Relaxed structures: S

Hydrostatic pressure was applied to S. The atoms and the lattice relaxed at each pressure.

S (P3221), unstable to distortion according to a learned potential, relaxed in PBE+D3(BJ) (VASP):
{"group": "P3_221", "cell": {"a": 4.327, "c": 4.411}, "sites": [["S", "3a", 0, 0.1958, "1/3"]]}

S (P3221), at 1.5 GPa, relaxed in PBE+D3(BJ) (VASP):
{"group": "P3_221", "cell": {"a": 4.092, "c": 4.422}, "sites": [["S", "3a", 0, 0.2071, "1/3"]]}

S (P3221), at 3 GPa, relaxed in PBE+D3(BJ) (VASP):
{"group": "P3_221", "cell": {"a": 3.949, "c": 4.437}, "sites": [["S", "3a", 0, 0.2146, "1/3"]]}

S (P3221), at 4.5 GPa, relaxed in PBE+D3(BJ) (VASP):
{"group": "P3_221", "cell": {"a": 3.843, "c": 4.454}, "sites": [["S", "3a", 0, 0.2203, "1/3"]]}
